Relaxed structures: NbFe4B2

Films of NbFe4B2 with (100) faces were cut to different thicknesses. Each has the bulk's composition, and bare surfaces. Indices refer to the conventional cell of the ordered crystal (Cmmm). The in-plane lattice was held at the bulk's, and all atoms relaxed.

The (100) surface of NbFe4B2 (Cmmm), 5.0 Å film, spin-polarized, relaxed in PBEsol:
21
Lattice="11.99 0 0 0 3.3485 0 0 0 16.3545" pbc="T T F"
Fe 2.1 0 6.382
Fe 9.89 0 6.382
Fe 3.879 1.674 6.434
Fe 8.111 1.674 6.434
Nb 5.995 0 6.713
B 0.86 1.674 6.671
B 11.13 1.674 6.671
Nb 0 0 8.177
Fe 3.814 0 8.177
Fe 8.176 0 8.177
Fe 2.177 1.674 8.177
B 5.095 1.674 8.177
B 6.895 1.674 8.177
Fe 9.813 1.674 8.177
Nb 5.995 0 9.641
B 0.86 1.674 9.684
B 11.13 1.674 9.684
Fe 3.879 1.674 9.921
Fe 8.111 1.674 9.921
Fe 2.1 0 9.973
Fe 9.89 0 9.973

The (100) surface of NbFe4B2 (Cmmm), 6.7 Å film, spin-polarized, relaxed in PBEsol:
28
Lattice="11.99 0 0 0 3.3485 0 0 0 18.0317" pbc="T T F"
Fe 2.056 0 6.345
Fe 9.934 0 6.345
Fe 3.868 1.674 6.388
Fe 8.122 1.674 6.388
Nb 5.995 0 6.741
B 0.848 1.674 6.687
B 11.142 1.674 6.687
Fe 3.808 0 8.125
Fe 8.182 0 8.125
Nb 0 0 8.235
Fe 2.157 1.674 8.185
B 5.085 1.674 8.191
B 6.905 1.674 8.191
Fe 9.833 1.674 8.185
Nb 5.995 0 9.796
B 0.91 1.674 9.841
Fe 3.838 1.674 9.847
Fe 8.152 1.674 9.847
B 11.08 1.674 9.841
Fe 2.187 0 9.907
Fe 9.803 0 9.907
Nb 0 0 11.291
B 5.147 1.674 11.345
B 6.843 1.674 11.345
Fe 2.127 1.674 11.644
Fe 9.863 1.674 11.644
Fe 3.939 0 11.687
Fe 8.051 0 11.687

The (100) surface of NbFe4B2 (Cmmm), 8.4 Å film, spin-polarized, relaxed in PBEsol:
35
Lattice="11.99 0 0 0 3.3485 0 0 0 19.709" pbc="T T F"
Fe 2.055 0 6.351
Fe 9.935 0 6.351
Fe 3.867 1.674 6.4
Fe 8.123 1.674 6.4
B 0.84 1.674 6.691
B 11.15 1.674 6.691
Nb 5.995 0 6.758
Fe 3.807 0 8.117
Fe 8.183 0 8.117
Fe 2.172 1.674 8.166
B 5.105 1.674 8.206
B 6.885 1.674 8.206
Fe 9.818 1.674 8.166
Nb 0 0 8.256
Fe 2.198 0 9.854
Nb 5.995 0 9.854
Fe 9.792 0 9.854
B 0.918 1.674 9.854
Fe 3.828 1.674 9.854
Fe 8.162 1.674 9.854
B 11.072 1.674 9.854
Nb 0 0 11.453
Fe 2.172 1.674 11.543
B 5.105 1.674 11.503
B 6.885 1.674 11.503
Fe 9.818 1.674 11.543
Fe 3.807 0 11.592
Fe 8.183 0 11.592
Nb 5.995 0 12.951
B 0.84 1.674 13.018
B 11.15 1.674 13.018
Fe 3.867 1.674 13.309
Fe 8.123 1.674 13.309
Fe 2.055 0 13.358
Fe 9.935 0 13.358
